Relaxed structures: BeSiN2

The amount of Cl in BeSiN2 was varied, by putting it in place of one N atom (site 1 of 2) in cells of 64, 32 and 16 atoms. In each cell the atoms and the lattice relaxed.

Cl substituting for N (site 1 of 2) in BeSiN2 (Pna21), 6.25% Cl, relaxed in HSE06:
32
Lattice="-5.0599 -0.0003 4.7426 5.09 0.0093 4.7746 0.0205 5.7965 4.7641" pbc="T T T"
Cl 0.432 0.693 1.802
N -2.932 0.699 4.086
N 2.173 0.702 4.214
N -0.412 2.224 4.166
Be 0.479 0.723 4.722
Be -2.167 2.199 4.767
Be 2.995 2.194 4.792
Si 0.452 3.602 4.823
N 0.611 0.757 6.462
N -2.147 2.27 6.469
N -2.102 5.06 6.547
N 2.983 2.213 6.588
N 0.378 3.523 6.573
Si 2.19 0.739 7.102
Be -2.985 3.608 7.121
Be 2.04 3.66 7.146
Si -0.459 2.003 7.155
Be -0.579 4.751 7.247
Si -2.241 0.731 7.322
Si 4.524 2.479 7.251
N -0.34 2.226 8.94
N -2.97 3.621 8.936
N 2.108 3.686 8.949
N -0.455 5.029 8.943
N 4.683 5.025 8.996
Be 0.443 0.727 9.196
Si 0.458 3.651 9.533
Si -2.126 5.055 9.499
Si 3.01 5.058 9.564
N -2.196 5.02 11.217
N 0.429 3.682 11.296
Be -0.376 5.29 11.928

Cl substituting for N (site 1 of 2) in BeSiN2 (Pna21), 6.25% Cl, relaxed in PBEsol:
32
Lattice="-5.0671 -0.0005 4.7568 5.0945 0.01 4.7859 0.0198 5.8068 4.7772" pbc="T T T"
Cl 0.439 0.688 1.803
N -2.938 0.706 4.1
N 2.163 0.709 4.23
N -0.417 2.221 4.182
Be 0.469 0.723 4.735
Be -2.169 2.202 4.776
Be 2.998 2.198 4.804
Si 0.455 3.608 4.838
N 0.6 0.752 6.478
N -2.157 2.278 6.48
N 2.98 2.221 6.598
N 0.383 3.532 6.596
N -2.103 5.064 6.567
Si 2.187 0.74 7.119
Be -2.988 3.616 7.144
Si -0.463 2.012 7.177
Be 2.044 3.664 7.167
Si -2.254 0.733 7.345
Si 4.527 2.486 7.271
Be -0.575 4.766 7.267
N -0.347 2.228 8.97
N -2.971 3.621 8.954
N 2.113 3.689 8.965
N -0.452 5.046 8.964
N 4.69 5.038 9.013
Be 0.441 0.728 9.222
Si -2.13 5.065 9.524
Si 0.459 3.659 9.56
Si 3.012 5.07 9.587
N 0.432 3.697 11.332
N -2.194 5.023 11.251
Be -0.382 5.285 11.96

Cl substituting for N (site 1 of 2) in BeSiN2 (Pna21), 6.25% Cl, relaxed in r2SCAN:
32
Lattice="-5.0691 0.0007 4.7552 5.1016 0.0088 4.7898 0.0209 5.8099 4.7784" pbc="T T T"
Cl 0.434 0.695 1.809
N -2.937 0.699 4.095
N 2.182 0.703 4.224
N -0.41 2.232 4.176
Be 0.484 0.726 4.737
Be -2.171 2.205 4.781
Be 3.001 2.199 4.808
Si 0.452 3.611 4.837
N 0.618 0.76 6.481
N -2.15 2.275 6.486
N 2.992 2.217 6.611
N 0.379 3.53 6.591
N -2.107 5.073 6.564
Si 2.197 0.74 7.124
Be -2.99 3.615 7.14
Si -0.457 2.005 7.177
Be 2.044 3.67 7.167
Si -2.242 0.732 7.34
Si 4.536 2.483 7.275
Be -0.579 4.762 7.267
N -0.336 2.231 8.966
N -2.976 3.63 8.963
N 2.111 3.698 8.978
N -0.457 5.038 8.97
N 4.693 5.037 9.027
Be 0.448 0.729 9.229
Si -2.131 5.067 9.527
Si 0.458 3.659 9.561
Si 3.017 5.071 9.593
N -2.204 5.034 11.245
N 0.429 3.69 11.328
Be -0.372 5.305 11.964

Cl substituting for N (site 1 of 2) in BeSiN2 (Pna21), 12.5% Cl, relaxed in HSE06:
16
Lattice="0.0181 0.0615 4.8153 5.1833 -0.0904 0.0194 -0.1043 5.901 0.0753" pbc="T T T"
Be 2.892 2.244 0.108
Si 0.341 3.699 0.113
Si 2.917 5.111 0.099
Cl 0.688 0.553 1.678
N 2.812 2.415 1.835
N 0.269 3.623 1.89
N 2.99 5.111 1.853
Be 1.965 3.718 2.477
Be 4.544 4.848 2.55
Si 2.873 0.782 2.55
Si 4.45 2.246 2.593
N 2.227 0.726 4.197
N 4.737 2.27 4.336
N 2.018 3.787 4.322
N 4.615 5.067 4.29
Be 0.44 0.779 4.428

Cl substituting for N (site 1 of 2) in BeSiN2 (Pna21), 12.5% Cl, relaxed in PBEsol:
16
Lattice="0.0163 0.0618 4.8302 5.1846 -0.0853 0.0175 -0.0985 5.9046 0.0759" pbc="T T T"
Be 2.902 2.246 0.101
Si 0.348 3.704 0.119
Si 2.919 5.117 0.099
Cl 0.685 0.553 1.676
N 2.816 2.417 1.83
N 0.283 3.631 1.903
N 2.993 5.107 1.86
Be 1.972 3.724 2.487
Si 2.868 0.781 2.56
Si 4.462 2.249 2.599
Be 4.551 4.86 2.562
N 2.214 0.735 4.212
N 2.025 3.785 4.326
N 4.621 5.082 4.302
Be 0.43 0.784 4.439
N 4.73 2.276 4.356

Cl substituting for N (site 1 of 2) in BeSiN2 (Pna21), 12.5% Cl, relaxed in r2SCAN:
16
Lattice="0.0185 0.0606 4.831 5.1953 -0.0911 0.0198 -0.1051 5.9144 0.0743" pbc="T T T"
Be 2.896 2.25 0.11
Si 0.341 3.706 0.113
Si 2.924 5.123 0.099
Cl 0.687 0.56 1.684
N 2.82 2.42 1.838
N 0.268 3.63 1.894
N 2.996 5.125 1.855
Be 1.97 3.724 2.482
Si 2.878 0.785 2.56
Si 4.463 2.245 2.602
Be 4.552 4.855 2.557
N 2.233 0.725 4.211
N 4.752 2.274 4.347
N 2.022 3.797 4.337
N 4.626 5.075 4.305
Be 0.442 0.779 4.445
